Relaxed structures: TaN

Superlattices of TaN and TaC were built with (0001) interfaces. Each has n planes of N and then n of C, and n was varied. Each stands free: its atoms and lattice relaxed, so the two kinds of layer share one in-plane lattice. The two pure crystals are given unstrained, in the same structure.

Ta2CN (P-6m2), 1 + 1 superlattice, relaxed in PBE (VASP):
{"group": "P-6m2", "cell": {"a": 3.004, "c": 5.763}, "sites": [["C", "1e", "2/3", "1/3", 0], ["N", "1f", "2/3", "1/3", 0.5], ["Ta", "2g", 0, 0, 0.2467]]}

Ta2CN (P-6m2), 2 + 2 superlattice, relaxed in PBE (VASP):
{"group": "P-6m2", "cell": {"a": 3.004, "c": 11.535}, "sites": [["C", "2i", "2/3", "1/3", 0.1277], ["N", "2i", "2/3", "1/3", 0.3784], ["Ta", "1a", 0, 0, 0], ["Ta", "1b", 0, 0, 0.5], ["Ta", "2g", 0, 0, 0.2483]]}

Ta2CN (P-6m2), 3 + 3 superlattice, relaxed in PBE (VASP):
{"group": "P-6m2", "cell": {"a": 3.004, "c": 17.312}, "sites": [["C", "1e", "2/3", "1/3", 0], ["C", "2i", "2/3", "1/3", 0.169], ["N", "1f", "2/3", "1/3", 0.5], ["N", "2i", "2/3", "1/3", 0.336], ["Ta", "2g", 0, 0, 0.0833], ["Ta", "2g", 0, 0, 0.2489], ["Ta", "2g", 0, 0, 0.4168]]}

Ta2CN (P-6m2), 4 + 4 superlattice, relaxed in PBE (VASP):
{"group": "P-6m2", "cell": {"a": 3.004, "c": 23.085}, "sites": [["C", "2i", "2/3", "1/3", 0.0628], ["C", "2i", "2/3", "1/3", 0.1893], ["N", "2i", "2/3", "1/3", 0.3146], ["N", "2i", "2/3", "1/3", 0.4378], ["Ta", "1a", 0, 0, 0], ["Ta", "1b", 0, 0, 0.5], ["Ta", "2g", 0, 0, 0.125], ["Ta", "2g", 0, 0, 0.2492], ["Ta", "2g", 0, 0, 0.3751]]}
